Relaxed structures: ZrPtGe

The crystal structure of ZrPtGe was changed from F-43m to P-6m2 or P63mc. The composition was held, and the atoms and the lattice relaxed within each structure's symmetry.

ZrPtGe (F-43m), relaxed in TM (VASP):
{"group": "F-43m", "cell": {"a": 6.138}, "sites": [["Ge", "4b", 0, 0, 0.5], ["Pt", "4c", 0.25, 0.25, 0.25], ["Zr", "4a", 0, 0, 0]]}

ZrPtGe (P-6m2), unstable to distortion according to a learned potential, relaxed in PBEsol (Quantum ESPRESSO):
{"group": "P-6m2", "cell": {"a": 4.344, "c": 3.086}, "sites": [["Ge", "1f", "2/3", "1/3", 0.5], ["Pt", "1d", "1/3", "2/3", 0.5], ["Zr", "1a", 0, 0, 0]]}

ZrPtGe (P-6m2), unstable to distortion according to a learned potential, relaxed in TM (VASP):
{"group": "P-6m2", "cell": {"a": 4.363, "c": 3.078}, "sites": [["Ge", "1f", "2/3", "1/3", 0.5], ["Pt", "1d", "1/3", "2/3", 0.5], ["Zr", "1a", 0, 0, 0]]}

ZrPtGe (P63mc), relaxed in TM (VASP):
{"group": "P6_3mc", "cell": {"a": 4.291, "c": 6.599}, "sites": [["Ge", "2b", "1/3", "2/3", 0.7707], ["Pt", "2b", "1/3", "2/3", 0.1769], ["Zr", "2a", 0, 0, 0.4959]]}
